Relaxed structures: Cu3AsTe4

In Cu3AsTe4, a fraction x of the As atoms was replaced by Bi. Every composition used one cell of 16 atoms with 2 of these sites, and the atoms and the lattice relaxed.

Cu3AsTe4 (Fmm2), relaxed in r2SCAN (VASP):
{"group": "Fmm2", "cell": {"a": 8.449, "b": 8.464, "c": 11.853}, "sites": [["As", "4a", 0, 0, 0.5002], ["Cu", "4a", 0, 0, 0], ["Cu", "8b", 0.25, 0.25, 0.2502], ["Te", "8c", 0, 0.2401, 0.1316], ["Te", "8d", 0.2406, 0, 0.8681]]}

Cu3AsTe4 (Fmm2), relaxed in PBEsol (VASP):
{"group": "Fmm2", "cell": {"a": 8.384, "b": 8.411, "c": 11.758}, "sites": [["As", "4a", 0, 0, 0.5005], ["Cu", "4a", 0, 0, 0.9998], ["Cu", "8b", 0.25, 0.25, 0.2502], ["Te", "8c", 0, 0.2376, 0.1324], ["Te", "8d", 0.2386, 0, 0.8673]]}

Cu6BiAsTe8 (Amm2), relaxed in PBEsol (VASP):
{"group": "Amm2", "cell": {"a": 8.467, "b": 8.492, "c": 11.97}, "sites": [["As", "2b", 0.5, 0, 0.9999], ["Bi", "2a", 0, 0, 0.5002], ["Cu", "2a", 0, 0, 0.0015], ["Cu", "2b", 0.5, 0, 0.4977], ["Cu", "8f", 0.2549, 0.2473, 0.2498], ["Te", "4c", 0.2383, 0, 0.1321], ["Te", "4c", 0.2826, 0, 0.6408], ["Te", "4d", 0, 0.2213, 0.8575], ["Te", "4e", 0.5, 0.2344, 0.3703]]}

Cu3BiTe4 (Fmm2), relaxed in r2SCAN (VASP):
{"group": "Fmm2", "cell": {"a": 8.652, "b": 8.654, "c": 12.242}, "sites": [["Bi", "4a", 0, 0, 0.5003], ["Cu", "4a", 0, 0, 0.9998], ["Cu", "8b", 0.25, 0.25, 0.2499], ["Te", "8c", 0, 0.2201, 0.1389], ["Te", "8d", 0.2207, 0, 0.8611]]}

Cu3BiTe4 (Fmm2), relaxed in PBEsol (VASP):
{"group": "Fmm2", "cell": {"a": 8.561, "b": 8.567, "c": 12.157}, "sites": [["Bi", "4a", 0, 0, 0.4997], ["Cu", "4a", 0, 0, 0.0003], ["Cu", "8b", 0.25, 0.25, 0.2501], ["Te", "8c", 0, 0.2188, 0.1398], ["Te", "8d", 0.218, 0, 0.8601]]}
